Computed properties of HgSbP (P3m1)

The starting structure is a calculated one from the Alexandria database (agm004168937).

Structure relaxed by PBEsol in our DFT code. Also run on that structure: the hybrid HSE06 (VASP). Relaxed separately: r2SCAN (our DFT code).

Computing times, on virtual CPUs of a shared AMD EPYC server
Method | k-points | One run
PBEsol (our DFT code) | 11×11×7 | 28 s on 1 CPU
r2SCAN (our DFT code) | 11×11×7 | 22 s on 1 CPU
HSE06 (VASP) | 10×10×6 | not given
N12-SX (VASP) | 6×6×4 | not given
One run is the wall time to compute the 3-atom cell from scratch, at fixed geometry with those k-points, plus any analysis of its bands, orbitals and charges, which differs between methods. HSE06 (VASP) takes its exact exchange from every second k-point along each axis.

PBEsol: This metal's shear constants change too much with the k-mesh or smearing to give. The formation energy's elemental references include orthorhombic P. The Fermi velocity is from interpolated bands, which at times puts it 10 to 20% too low. HSE06 tends to make a metal's bands too wide and its moments too large, so a GGA is often nearer to measurement. The density of states is a broadened average over interpolated bands, and can be 20% or more from the value at the Fermi level itself.

The crystal is trigonal (P3m1). Its primitive cell in JSON:
{"lattice_angstrom": [[3.8258, 0.0, 0.0], [-1.9129, 3.3133, 0.0], [0.0, 0.0, 5.4289]], "species": ["P", "Sb", "Hg"], "fractional": [[0.6667, 0.3333, 0.6641], [0.3333, 0.6667, 0.391], [0.0, 0.0, 0.9924]]}

At 0 K, PBEsol finds no imaginary vibration at the zone centre. In PBEsol it is unstable against its elements.

Property | PBEsol | HSE06 | r2SCAN
Formation energy (eV/atom) | 0.085 | n/a | 0.131
Volume per atom (Å³) | 22.94 | n/a | 25.46
Bulk modulus (GPa) | 50 | n/a | n/a
Density of states at E_F (states/eV per atom) | 0.30 | 0.25 | 0.25
Highest phonon at Γ (cm⁻¹) | 256 | n/a | 281
Mean Fermi velocity (10⁵ m/s) | 9.5 | 10.7 | 8.3

It has no band gap in PBEsol. It has none in HSE06 either. The machine-learned potential PET-OMat-S has no result, as it relaxes the parent to another structure.